Crystal record: Cr2GaN (R-3m)

This crystal was derived from Cr2GaN (P63/mmc) by relaxing it anew from a structure of space group R-3m.

The geometry is from r2SCAN (VASP, 520 eV cutoff) under symmetry constraints. Single-point runs followed with the hybrid HSE06 (VASP). Values from PBEsol (VASP) follow a separate relaxation.

Computing times, on virtual CPUs of a shared Intel Xeon server
Method | k-points | One run
r2SCAN (VASP) | 15×15×15 | not given
PBEsol (VASP) | 15×15×15 | not given
HSE06 (VASP) | 9×9×9 | not given
PBEsol+DMFT (w2dynamics) | 18×18×18 | 5.5 min on 8 CPUs
One run is the wall time to compute the 4-atom cell from scratch, at fixed geometry with those k-points, plus any analysis of its bands, orbitals and charges, which differs between methods. DMFT's k-points and times are for primitive cells, which can have fewer atoms, and one run covers its bands and all the iterations of its loop.

r2SCAN tends to overstate a metal's moments. The Fermi velocity is from interpolated bands, which at times puts it 10 to 20% too low. The density of states is a broadened average over interpolated bands, and can be 20% or more from the value at the Fermi level itself. The spins were started parallel, and another order may lie lower.

The crystal is trigonal (R-3m). Its primitive cell in extended XYZ format, in Å:
4
Lattice="-2.9105 0 0 1.4553 -2.5206 0 1.4553 0.8402 6.3939" pbc="T T T"
N 1.455 -0.84 3.197
Cr 0 0 4.326
Cr 0 -1.68 2.068
Ga 0 0 0

At 0 K, the machine-learned potential MACE-MPA-0 finds no imaginary vibration in a supercell of 16 atoms. In r2SCAN another structure, of space group P63/mmc, lies 12 meV/atom lower.

Formation energy (eV/atom): r2SCAN gives −0.377, PBEsol gives −0.401
Spin moment per atom (μB): r2SCAN gives 1.23, HSE06 gives 1.45, PBEsol gives 0.17
Volume per atom (Å³): r2SCAN gives 11.73, PBEsol gives 10.86
Density of states at E_F (states/eV per atom): r2SCAN gives 0.34, PBEsol gives 1.05
Mean Fermi velocity (10⁵ m/s): r2SCAN gives 4.1, PBEsol gives 2.4

It has no band gap in r2SCAN, and the states at the Fermi level are mainly Cr d. OFR2 in the program VASP has no result, as it failed a test of convergence. RPA@PBEsol in the program VASP has no result, as its orbitals don't keep the cell's spin state. Dynamical mean-field theory (PBEsol+DMFT in w2dynamics; U = 5.7 eV and J = 0.7 eV on Cr d; a static U of 6 eV on N p) describes the paramagnet at 600 K. Such results depend on U and J, and some true Mott insulators stay metals. The paramagnet is a bad metal, in which d electrons of Cr scatter too strongly to form quasiparticles, so it has no mass enhancement. It has unscreened d moments of up to 2.4 μB.

A sample of this composition has been made, with a cell that fits P63/mmc (Kubitza et al., 2024).